Trigonal PtNi3Cu2 from first principles

This crystal was modelled from CoNi3Cu2 (P-3m1) by replacing Co by Pt.

How was it computed?
r2SCAN: meta-GGA DFT (our DFT code), gave the structure
HSE06: hybrid DFT (our DFT code), relaxed for itself
PBEsol: plane-wave DFT (our DFT code), relaxed for itself
PET-OMat-S: machine-learned potential, relaxed for itself

Computing times, on virtual CPUs of a shared AMD EPYC server
Method | k-points | One run
r2SCAN (our DFT code) | 8×8×6 | 95 s on 2 CPUs
PBEsol (our DFT code) | 8×8×6 | 2.2 min on 1 CPU
r2SCAN+rVV10 (our DFT code) | 8×8×6 | 61 s on 2 CPUs
MVS (VASP) | 8×8×6 | not given
HSEsol (our DFT code) | 8×8×6 | 2.1 min on 16 CPUs
HSE06 (our DFT code) | 8×8×6 | 2.2 min on 16 CPUs
PET-OMat-S | n/a | under 1 s on 1 CPU
PBEsol+DMFT (w2dynamics) | 8×8×6 | not given
One run is the wall time to compute the 12-atom cell from scratch, at fixed geometry with those k-points, plus any analysis of its bands, orbitals and charges, which differs between methods. DMFT's k-points and times are for primitive cells, which can have fewer atoms, and one run covers its bands and all the iterations of its loop.

r2SCAN tends to overstate a metal's moments. HSE06 tends to make a metal's bands too wide and its moments too large, so a GGA is often nearer to measurement. The density of states is a broadened average over interpolated bands, and can be 20% or more from the value at the Fermi level itself. The spins were started parallel, and another order may lie lower.

Where are the atoms?
The crystal is trigonal (P-3m1). Its primitive cell in extended XYZ format, in Å:
12
Lattice="5.0916 0 0 -2.5458 4.4094 0 0 0 6.2665" pbc="T T T"
Pt 0 2.94 2.113
Pt 2.546 1.47 4.153
Ni -1.298 3.689 4.194
Ni 3.843 0.721 2.073
Ni 0 1.441 4.194
Ni 2.546 2.968 2.073
Ni 1.298 3.689 4.194
Ni 1.248 0.721 2.073
Cu 0 0 0
Cu 2.546 0 0
Cu -1.273 2.205 0
Cu 1.273 2.205 0

What does the calculation predict?
Property | r2SCAN | HSE06 | PBEsol | PET-OMat-S
Formation energy (eV/atom) | −0.039 | n/a | −0.038 | −0.045
Spin moment per atom (μB) | 0.39 | 0.49 | 0.26 | n/a
Volume per atom (Å³) | 11.72 | n/a | 11.52 | 11.97
Bulk modulus (GPa) | 202 | n/a | 212 | 184
Density of states within 0.4 eV of E_F (states/eV per atom) | 0.92 | 0.24 | 1.25 | n/a
Shear modulus (GPa) | 83 | n/a | 85 | 76

It has no band gap in r2SCAN, and the states at the Fermi level are mainly Ni d. It has none in HSEsol or HSE06 either. Dynamical mean-field theory (PBEsol+DMFT in w2dynamics; U = 8.5 eV and J = 0.93 eV on Ni d) describes the paramagnet at 600 K. Such results depend on U and J. The paramagnet is a Fermi liquid. It has a mass enhancement of 2.0 and no large unscreened d moment.

What is known of its stability?
At 0 K, PBEsol finds no imaginary vibration at the zone centre.